Relaxed structures: ZrSnS2Se2

The amount of Cl in a sheet of ZrSnS2Se2 was varied, by putting it in place of one Se atom in cells of 36, 24 and 12 atoms. In each cell the atoms and the in-plane lattice relaxed.

A sheet of ZrSnS2Se2, relaxed in PBE (VASP):
6
Lattice="3.7296 0 0 0 6.5811 0 0 0 16.2943" pbc="T T F"
Se 1.865 1.059 6.5
S 0 4.406 6.712
Zr 0 0 8.147
Sn 1.865 3.291 8.147
S 0 2.176 9.583
Se 1.865 5.522 9.794

Cl substituting for Se in a sheet of ZrSnS2Se2, 8.33% Cl, relaxed in PBE (VASP):
36
Lattice="11.2296 6.6135 0 -11.2296 6.6135 0 0 0 16.2943" pbc="T T F"
Se -9.358 7.424 6.453
Se -1.916 7.67 6.49
Se 1.872 7.729 6.474
Se 5.659 7.67 6.49
Se -5.635 7.665 6.59
Se 9.378 7.665 6.59
S -3.769 4.465 6.736
S 0.041 4.459 6.7
S 3.702 4.459 6.7
S 7.513 4.465 6.736
S -7.468 4.48 6.771
S -0.018 11.093 6.771
Sn 1.872 3.044 7.795
Sn -1.884 3.315 8.133
Sn 5.627 3.315 8.133
Zr -0.056 6.68 8.05
Zr 3.799 6.68 8.05
Sn -1.867 9.911 8.146
Sn 1.872 9.923 8.149
Sn 5.61 9.911 8.146
Zr -3.769 6.614 8.227
Zr 7.512 6.614 8.227
Zr -7.466 6.599 8.321
Zr -0.02 13.212 8.321
S 0.112 2.252 9.52
S 3.631 2.252 9.52
Cl 1.872 5.74 9.591
S -3.721 8.803 9.598
S -0.006 8.772 9.574
S 3.75 8.772 9.574
S 7.464 8.803 9.598
Se -1.795 5.542 9.757
Se 5.539 5.542 9.757
Se -5.582 5.521 9.865
Se 9.326 5.521 9.865
Se 1.872 12.115 9.878

Cl substituting for Se in a sheet of ZrSnS2Se2, 12.5% Cl, relaxed in PBE (VASP):
24
Lattice="7.4832 6.6447 0 -7.4832 6.6447 0 0 0 16.2943" pbc="T T F"
Se -5.612 7.478 6.46
Se -1.921 7.71 6.549
Se 5.663 7.71 6.549
Se 1.871 7.757 6.504
S 0.033 4.508 6.739
S 3.708 4.508 6.739
S -3.737 4.507 6.766
S -0.004 11.152 6.766
Sn 1.871 3.067 7.812
Zr -0.042 6.723 8.099
Zr 3.783 6.723 8.099
Sn -1.879 3.33 8.152
Sn -1.863 9.975 8.152
Sn 1.871 9.965 8.161
Zr -3.733 6.607 8.311
Zr -0.008 13.251 8.311
S 0.096 2.232 9.515
S -3.838 8.877 9.515
Cl 1.871 5.75 9.632
S -0.005 8.817 9.599
S 3.747 8.817 9.599
Se -1.785 5.562 9.806
Se 5.527 5.562 9.806
Se -5.612 5.533 9.884

Cl substituting for Se in a sheet of ZrSnS2Se2, 25% Cl, relaxed in PBE (VASP):
12
Lattice="3.7533 6.7392 0 -7.5066 0 0 0 0 16.2943" pbc="T T F"
Se -5.63 0.919 6.431
Se -1.877 1.117 6.6
S -3.815 4.597 6.813
S 0.062 4.597 6.813
Sn -5.63 3.119 7.911
Zr -3.763 0.025 8.185
Zr 0.009 0.025 8.185
Sn -1.877 3.392 8.201
S -3.847 2.2 9.55
S 0.094 2.2 9.55
Cl 1.877 5.838 9.74
Se -1.877 5.665 9.789
